Relaxed structures: Be2BO3F

In Be2BO3F, one O atom in 18 was replaced by H, N or Se. All runs used one cell of 42 atoms, in which the atoms and the lattice relaxed.

Be2BO3F (R-3c), relaxed in r2SCAN+D3(BJ):
{"group": "R-3c", "cell": {"a": 4.434, "c": 24.826}, "sites": [["B", "6a", 0, 0, 0.25], ["Be", "12c", 0, 0, 0.063], ["F", "6b", 0, 0, 0], ["O", "18e", 0, 0.3088, 0.25]]}

H substituting for O in Be2BO3F (R-3c), 1 in 18, spin-polarized, relaxed in HSE06:
42
Lattice="6.6396 -3.8271 0.0425 6.6398 3.8279 -0.0058 2.2362 1.224 8.3391" pbc="T T T"
Be 4.459 -0.048 1.489
Be 6.712 3.85 1.474
Be 8.859 -0.075 1.587
O 5.974 2.45 1.929
O 3.757 -1.38 2.016
O 5.95 0.089 2.033
B 6.655 1.265 1.991
O 8.015 1.25 2.021
O 5.809 -2.562 2.073
O 1.553 0.064 2.096
O 10.401 0.072 2.102
B 11.086 1.262 2.058
O 8.176 -1.389 2.156
B 8.801 -2.578 2.567
Be 6.646 -1.273 2.604
Be 11.162 -1.231 2.604
Be 8.857 2.525 2.561
H 2.723 1.213 3.585
F 8.923 2.413 4.132
F 4.598 2.502 4.088
F 6.559 -1.25 4.18
Be 6.665 -1.302 5.75
Be 4.485 2.515 5.675
Be 8.905 2.502 5.698
O 9.583 -1.214 6.179
B 4.467 -0.04 6.243
B 8.899 -0.033 6.239
O 11.96 -0.032 6.224
O 5.152 1.144 6.204
O 14.008 1.153 6.221
O 7.368 2.612 6.192
B 6.686 3.797 6.184
O 9.742 3.789 6.194
O 7.531 -0.033 6.27
O 9.581 1.15 6.27
O 11.794 2.611 6.316
Be 2.264 1.25 6.682
Be 6.674 1.259 6.721
Be 11.111 1.225 6.791
F 8.939 -2.534 8.297
F 6.612 1.343 8.312
F 11.124 1.137 8.352

H substituting for O in Be2BO3F (R-3c), 1 in 18, spin-polarized, relaxed in PBEsol:
42
Lattice="6.6577 -3.8379 0.0543 6.6578 3.8386 -0.0017 2.2523 1.2191 8.3406" pbc="T T T"
Be 4.465 -0.044 1.505
Be 6.732 3.854 1.48
Be 8.888 -0.078 1.597
O 5.988 2.452 1.926
O 3.768 -1.388 2.024
O 5.968 0.08 2.037
O 8.041 1.248 2.03
B 6.675 1.262 1.994
O 5.831 -2.577 2.091
O 1.56 0.057 2.102
O 10.43 0.064 2.118
B 11.119 1.259 2.075
O 8.205 -1.4 2.156
B 8.839 -2.59 2.571
Be 6.67 -1.282 2.61
Be 8.884 2.524 2.572
Be 4.526 2.582 2.556
H 2.756 1.217 3.588
F 8.953 2.408 4.143
F 4.618 2.49 4.089
F 6.591 -1.248 4.189
Be 4.503 2.516 5.675
Be 8.935 2.505 5.71
Be 6.691 -1.307 5.76
O 9.616 -1.222 6.188
B 4.485 -0.043 6.247
O 11.996 -0.034 6.228
O 5.173 1.147 6.213
O 14.054 1.156 6.235
O 7.395 2.615 6.203
B 6.71 3.805 6.185
O 9.772 3.797 6.196
O 7.554 -0.035 6.289
B 8.929 -0.035 6.254
O 9.614 1.153 6.287
O 11.833 2.613 6.325
Be 8.934 -2.587 6.734
Be 6.696 1.261 6.735
Be 11.149 1.225 6.799
F 8.975 -2.544 8.31
F 6.624 1.354 8.327
F 11.174 1.132 8.362

H substituting for O in Be2BO3F (R-3c), 1 in 18, spin-polarized, relaxed in r2SCAN:
42
Lattice="6.6492 -3.8312 0.0507 6.6503 3.8336 -0.0047 2.2457 1.2178 8.3076" pbc="T T T"
Be 4.463 -0.042 1.493
Be 6.726 3.856 1.466
Be 8.875 -0.082 1.595
O 5.984 2.45 1.896
O 3.764 -1.383 2.004
O 5.962 0.086 2.023
O 8.031 1.249 2.009
B 6.669 1.265 1.973
O 5.822 -2.569 2.079
O 1.556 0.06 2.097
O 10.419 0.07 2.105
B 11.106 1.262 2.058
O 8.192 -1.393 2.173
Be 4.533 2.589 2.536
B 8.811 -2.587 2.589
Be 6.655 -1.274 2.605
Be 8.875 2.522 2.551
H 2.711 1.203 3.606
F 8.952 2.398 4.117
F 4.627 2.486 4.062
F 6.556 -1.24 4.178
Be 4.498 2.511 5.644
Be 6.676 -1.304 5.746
Be 8.925 2.5 5.682
O 9.601 -1.218 6.143
B 4.477 -0.044 6.229
B 8.917 -0.035 6.222
O 11.981 -0.034 6.194
O 5.163 1.141 6.183
O 14.034 1.153 6.203
O 7.383 2.611 6.161
B 6.7 3.799 6.152
O 9.76 3.79 6.171
O 7.545 -0.037 6.264
O 9.599 1.15 6.261
O 11.815 2.61 6.318
Be 8.922 -2.58 6.695
Be 6.686 1.261 6.7
Be 11.132 1.218 6.773
F 8.97 -2.519 8.267
F 11.152 1.103 8.332
F 6.617 1.366 8.287

H substituting for O in Be2BO3F (R-3c), 1 in 18, spin-polarized, relaxed in r2SCAN+D3(BJ):
42
Lattice="6.6403 -3.8243 0.0615 6.642 3.8278 -0.002 2.2515 1.2069 8.252" pbc="T T T"
Be 4.457 -0.038 1.491
Be 6.726 3.851 1.456
Be 8.87 -0.095 1.601
B 6.667 1.257 1.942
O 5.982 2.441 1.853
O 3.765 -1.386 1.983
O 5.961 0.08 2.004
O 8.027 1.243 1.984
O 5.82 -2.57 2.088
O 1.559 0.054 2.089
O 10.411 0.064 2.103
B 11.098 1.255 2.055
O 8.187 -1.394 2.201
Be 8.87 2.51 2.53
Be 4.532 2.569 2.502
B 8.803 -2.59 2.608
Be 6.645 -1.272 2.606
H 2.712 1.183 3.612
F 4.647 2.452 4.019
F 8.957 2.371 4.09
F 6.522 -1.219 4.173
Be 4.498 2.5 5.591
Be 8.92 2.491 5.649
Be 6.666 -1.3 5.733
O 9.592 -1.217 6.089
O 11.969 -0.034 6.138
O 5.158 1.136 6.149
O 7.377 2.604 6.111
B 6.696 3.791 6.098
O 9.75 3.78 6.133
B 4.473 -0.047 6.205
O 7.539 -0.038 6.247
B 8.909 -0.036 6.19
O 9.59 1.147 6.238
O 14.02 1.152 6.171
O 11.804 2.605 6.32
Be 8.916 -2.573 6.651
Be 11.122 1.205 6.742
Be 6.679 1.263 6.663
F 8.979 -2.49 8.216
F 6.6 1.396 8.241
F 11.148 1.038 8.29

N substituting for O in Be2BO3F (R-3c), 1 in 18, spin-polarized, relaxed in HSE06:
42
Lattice="6.6773 -3.8386 0.0029 6.6775 3.839 -0.0014 2.2268 1.2749 8.3565" pbc="T T T"
F 6.682 3.797 0.024
Be 4.454 -0.022 1.514
Be 8.87 0.011 1.567
Be 13.305 -0.011 1.607
O 3.719 -1.376 2.043
O 8.137 -1.378 1.973
O 5.768 -2.561 2.075
B 8.811 -2.559 2.077
O 5.968 0.09 2.09
O 10.397 0.094 2.124
N 3.577 1.279 2.085
B 6.646 1.278 2.113
O 8.016 1.278 2.111
B 11.079 1.278 2.079
O 5.968 2.466 2.135
O 1.461 0.097 2.172
Be 6.634 -1.286 2.566
Be 8.876 2.558 2.611
Be 11.119 -1.257 2.675
F 6.719 -1.321 4.144
F 11.135 -1.231 4.238
F 8.957 2.541 4.183
Be 6.711 -1.29 5.72
Be 4.477 2.565 5.803
Be 8.937 2.555 5.754
O 7.566 -0.004 6.213
O 11.846 2.651 6.224
O 9.62 -1.188 6.325
B 4.482 -0.004 6.255
B 8.934 -0.005 6.272
O 12.018 -0.002 6.319
O 5.168 1.18 6.265
O 9.62 1.179 6.278
O 14.073 1.183 6.269
O 7.394 2.654 6.25
B 6.709 3.838 6.277
O 9.79 3.835 6.273
Be 6.714 1.268 6.741
Be 2.25 1.269 6.805
Be 11.16 1.292 6.785
F 6.745 1.238 8.309
F 11.16 1.363 8.354

N substituting for O in Be2BO3F (R-3c), 1 in 18, spin-polarized, relaxed in PBEsol:
42
Lattice="6.6983 -3.8493 0.0052 6.6986 3.8499 -0.0036 2.2338 1.2736 8.358" pbc="T T T"
F 6.705 3.803 0.025
Be 4.463 -0.018 1.517
Be 8.896 0.011 1.567
Be 13.344 -0.012 1.611
O 3.725 -1.379 2.038
O 8.16 -1.381 1.964
O 5.785 -2.57 2.075
B 8.843 -2.567 2.076
O 5.981 0.087 2.096
O 10.423 0.091 2.128
N 3.586 1.282 2.084
B 6.663 1.28 2.116
O 8.039 1.281 2.113
B 11.11 1.281 2.078
O 5.981 2.474 2.137
O 1.462 0.095 2.176
Be 6.654 -1.293 2.564
Be 8.901 2.565 2.61
Be 11.147 -1.267 2.677
F 6.752 -1.334 4.142
F 11.166 -1.235 4.242
F 8.989 2.543 4.182
Be 6.735 -1.299 5.721
Be 4.491 2.569 5.807
Be 8.967 2.558 5.755
O 7.588 -0.008 6.213
O 7.42 2.655 6.25
O 11.886 2.653 6.216
O 9.653 -1.198 6.333
B 4.498 -0.008 6.254
B 8.963 -0.009 6.276
O 12.055 -0.006 6.323
O 5.188 1.182 6.266
O 9.653 1.181 6.279
O 14.12 1.186 6.273
B 6.732 3.845 6.278
O 9.82 3.842 6.273
Be 6.737 1.268 6.74
Be 2.259 1.267 6.807
Be 11.197 1.293 6.783
F 6.773 1.237 8.31
F 11.199 1.375 8.354

N substituting for O in Be2BO3F (R-3c), 1 in 18, spin-polarized, relaxed in r2SCAN:
42
Lattice="6.6883 -3.8427 0.0066 6.6888 3.8435 -0.0042 2.2311 1.2694 8.3284" pbc="T T T"
F 6.694 3.783 0.03
Be 4.454 -0.02 1.509
Be 8.878 0.014 1.558
Be 13.319 -0.016 1.613
O 8.141 -1.382 1.933
O 3.714 -1.379 2.024
O 5.768 -2.566 2.066
B 8.819 -2.563 2.064
O 5.967 0.087 2.096
O 10.403 0.091 2.124
N 3.572 1.279 2.075
B 6.647 1.277 2.116
O 8.019 1.278 2.11
B 11.087 1.278 2.069
O 5.968 2.468 2.14
O 1.453 0.097 2.178
Be 6.643 -1.292 2.547
Be 8.884 2.56 2.601
Be 11.125 -1.263 2.676
F 6.761 -1.341 4.121
F 11.14 -1.229 4.236
F 8.984 2.533 4.168
Be 6.732 -1.299 5.696
Be 8.958 2.552 5.736
Be 4.487 2.564 5.796
B 4.496 -0.009 6.226
O 7.584 -0.009 6.185
O 5.184 1.177 6.243
O 11.872 2.648 6.179
O 7.413 2.651 6.226
O 9.812 3.835 6.249
O 9.642 -1.195 6.326
B 8.954 -0.011 6.258
O 12.043 -0.007 6.309
O 9.642 1.176 6.26
O 14.103 1.181 6.253
B 6.727 3.838 6.258
Be 6.732 1.264 6.712
Be 2.259 1.261 6.787
Be 11.186 1.294 6.756
F 6.772 1.232 8.279
F 11.191 1.395 8.321

N substituting for O in Be2BO3F (R-3c), 1 in 18, spin-polarized, relaxed in r2SCAN+D3(BJ):
42
Lattice="6.681 -3.8374 0.0099 6.6818 3.8389 -0.0055 2.23 1.2628 8.2797" pbc="T T T"
F 6.678 3.748 0.038
Be 4.447 -0.02 1.501
Be 8.865 0.018 1.543
Be 13.298 -0.021 1.618
O 8.125 -1.381 1.89
B 8.805 -2.559 2.042
O 3.703 -1.378 2
O 5.756 -2.564 2.054
O 5.953 0.085 2.098
O 10.385 0.09 2.116
N 3.562 1.278 2.059
B 6.634 1.274 2.12
O 8.005 1.274 2.103
B 11.07 1.275 2.053
O 1.447 0.098 2.17
O 5.956 2.464 2.154
Be 6.637 -1.294 2.523
Be 8.872 2.557 2.581
Be 11.101 -1.262 2.671
F 6.787 -1.354 4.088
F 8.988 2.525 4.141
F 11.097 -1.228 4.226
Be 6.735 -1.302 5.657
Be 8.955 2.545 5.702
Be 4.481 2.558 5.776
O 7.58 -0.013 6.147
O 11.864 2.641 6.117
B 4.497 -0.013 6.181
B 8.949 -0.014 6.234
O 5.184 1.173 6.207
O 9.636 1.171 6.228
O 14.093 1.177 6.22
O 7.41 2.644 6.183
B 6.724 3.829 6.22
O 9.808 3.827 6.21
O 9.637 -1.197 6.323
O 12.035 -0.01 6.279
Be 6.731 1.259 6.668
Be 11.181 1.295 6.71
Be 2.26 1.251 6.756
F 6.781 1.233 8.229
F 11.194 1.423 8.268

Se substituting for O in Be2BO3F (R-3c), 1 in 18, relaxed in HSE06:
42
Lattice="6.6826 -3.8471 0.0596 6.7031 3.8825 0.141 2.3601 1.3826 8.3844" pbc="T T T"
F 8.894 0.168 0.179
Be 4.488 -0.141 1.564
Be 6.668 3.823 1.59
Be 8.917 -0.066 1.721
O 3.707 -1.504 1.914
O 6.04 0.021 1.936
O 5.789 -2.63 2.097
O 8.171 -1.479 2.054
O 1.441 -0.019 2.055
B 6.689 1.224 2.093
O 6.016 2.423 2.069
O 10.461 0.037 2.237
B 11.121 1.232 2.168
B 2.037 1.171 2.328
O 8.042 1.199 2.279
Be 6.649 -1.322 2.575
Be 8.89 2.493 2.724
Be 11.373 -1.052 2.977
Se 3.665 1.009 3.323
F 6.72 -1.174 4.165
F 8.976 2.469 4.308
F 11.721 -0.596 4.432
Be 6.805 -1.144 5.766
Be 11.349 -1.038 5.932
Be 9.053 2.692 5.889
O 9.753 -1.029 6.272
B 4.581 0.141 6.259
O 7.676 0.148 6.33
O 5.269 1.336 6.252
B 9.055 0.152 6.354
O 14.209 1.359 6.407
O 7.516 2.828 6.402
O 11.976 2.84 6.437
O 9.912 3.992 6.401
B 13.524 0.174 6.516
O 9.742 1.332 6.461
O 12.165 0.161 6.672
Be 9.051 -2.425 6.761
Be 6.794 1.439 6.837
Be 11.282 1.469 7.009
F 9.022 -2.409 8.343
F 6.643 1.532 8.438

Se substituting for O in Be2BO3F (R-3c), 1 in 18, relaxed in PBEsol:
42
Lattice="6.6978 -3.858 0.0646 6.7173 3.8915 0.1428 2.3694 1.3823 8.3747" pbc="T T T"
F 8.911 0.18 0.185
Be 4.491 -0.138 1.571
Be 6.685 3.83 1.591
Be 8.938 -0.071 1.728
O 3.715 -1.509 1.916
O 6.051 0.012 1.931
O 5.808 -2.642 2.104
O 8.198 -1.488 2.054
O 1.449 -0.026 2.057
B 6.704 1.221 2.091
O 6.027 2.424 2.058
O 10.483 0.027 2.24
B 11.148 1.229 2.173
B 2.053 1.169 2.332
O 8.062 1.196 2.289
Be 6.668 -1.331 2.574
Be 8.912 2.496 2.727
Be 11.398 -1.067 2.976
Se 3.679 1.001 3.345
F 6.743 -1.173 4.162
F 8.998 2.469 4.31
F 11.764 -0.594 4.427
Be 6.824 -1.147 5.762
Be 11.378 -1.044 5.923
Be 9.075 2.696 5.889
B 4.594 0.139 6.246
O 5.285 1.339 6.237
O 9.777 -1.037 6.256
O 7.691 0.146 6.331
B 9.077 0.15 6.349
O 14.243 1.362 6.404
O 7.536 2.83 6.401
O 12.006 2.841 6.43
O 9.932 3.999 6.394
B 13.555 0.171 6.516
O 9.767 1.335 6.46
O 12.189 0.157 6.674
Be 9.075 -2.432 6.751
Be 6.808 1.44 6.834
Be 11.308 1.471 7.004
F 9.052 -2.409 8.335
F 6.642 1.542 8.434

Se substituting for O in Be2BO3F (R-3c), 1 in 18, relaxed in r2SCAN:
42
Lattice="6.6862 -3.8511 0.0721 6.7078 3.888 0.1461 2.3732 1.3769 8.3502" pbc="T T T"
F 8.904 0.202 0.195
Be 4.483 -0.144 1.564
Be 6.673 3.822 1.589
Be 8.924 -0.07 1.729
O 3.706 -1.511 1.907
O 6.04 0.011 1.917
O 8.182 -1.492 2.034
O 6.015 2.417 2.05
O 5.794 -2.639 2.107
O 1.443 -0.032 2.051
B 6.69 1.217 2.085
O 10.466 0.031 2.249
B 11.128 1.228 2.176
B 2.041 1.163 2.317
O 8.041 1.188 2.297
Be 6.657 -1.328 2.562
Be 8.893 2.485 2.726
Be 11.382 -1.059 2.982
Se 3.661 1.011 3.336
F 6.745 -1.165 4.147
F 8.994 2.459 4.306
F 11.759 -0.588 4.427
Be 6.823 -1.146 5.747
Be 11.371 -1.04 5.923
Be 9.071 2.69 5.884
O 9.771 -1.034 6.248
B 4.596 0.136 6.235
O 5.284 1.334 6.219
O 7.69 0.144 6.321
B 9.073 0.149 6.342
O 14.23 1.358 6.39
O 7.533 2.827 6.389
O 11.997 2.838 6.414
O 9.929 3.99 6.393
B 13.543 0.171 6.511
O 9.761 1.331 6.455
Be 9.068 -2.429 6.739
O 12.182 0.157 6.675
Be 6.805 1.438 6.817
Be 11.302 1.471 6.995
F 9.037 -2.4 8.319
F 6.629 1.543 8.413

Se substituting for O in Be2BO3F (R-3c), 1 in 18, relaxed in r2SCAN+D3(BJ):
42
Lattice="6.674 -3.8454 0.0821 6.6957 3.8824 0.148 2.3772 1.3667 8.2975" pbc="T T T"
F 8.891 0.222 0.207
Be 4.469 -0.147 1.56
Be 6.661 3.813 1.582
Be 8.908 -0.076 1.732
O 3.696 -1.516 1.894
O 6.027 0.001 1.895
O 8.171 -1.5 2.016
O 1.441 -0.041 2.041
O 6.001 2.406 2.022
O 5.783 -2.642 2.11
B 6.675 1.207 2.07
O 10.446 0.024 2.25
B 11.107 1.221 2.174
B 2.041 1.154 2.301
O 8.022 1.177 2.302
Be 6.647 -1.331 2.545
Be 8.876 2.473 2.716
Be 11.364 -1.065 2.973
Se 3.654 1.006 3.33
F 6.747 -1.155 4.123
F 8.989 2.445 4.289
F 11.76 -0.589 4.407
Be 6.82 -1.148 5.717
Be 11.36 -1.043 5.895
Be 9.064 2.68 5.86
O 9.762 -1.037 6.209
B 4.596 0.13 6.198
O 5.284 1.327 6.175
O 7.683 0.139 6.296
B 9.065 0.144 6.313
O 9.752 1.324 6.431
O 14.212 1.352 6.356
O 7.528 2.817 6.359
O 11.984 2.828 6.378
O 9.918 3.978 6.366
B 13.527 0.166 6.487
Be 9.06 -2.428 6.702
O 12.167 0.15 6.654
Be 6.797 1.433 6.781
Be 11.29 1.466 6.962
F 9.028 -2.385 8.275
F 6.599 1.548 8.369
